Relaxed structures: Nb2CO

One point defect at a time was put into Nb2CO: C vacancy; N interstitial. The perfect cell has 28 atoms. Its lattice was held, and the atoms relaxed.

A neutral N interstitial in Nb2CO (R-3m), 28-atom cell, relaxed in PBEsol (VASP):
{"group": "R3", "cell": {"a": 8.346, "c": 15.613}, "sites": [["C", "3a", 0, 0, 0.8061], ["C", "9b", 0.0505, 0.2405, 0.4589], ["C", "9b", 0.1434, 0.7161, 0.7758], ["N", "3a", 0, 0, 0.6535], ["Nb", "3a", 0, 0, 0.0422], ["Nb", "3a", 0, 0, 0.5263], ["Nb", "9b", 0.0343, 0.2283, 0.7146], ["Nb", "9b", 0.0458, 0.2252, 0.191], ["Nb", "9b", 0.1237, 0.7046, 0.5256], ["Nb", "9b", 0.1548, 0.7214, 0.0482], ["O", "3a", 0, 0, 0.2861], ["O", "9b", 0.0449, 0.2533, 0.9531], ["O", "9b", 0.0937, 0.7424, 0.2819]]}
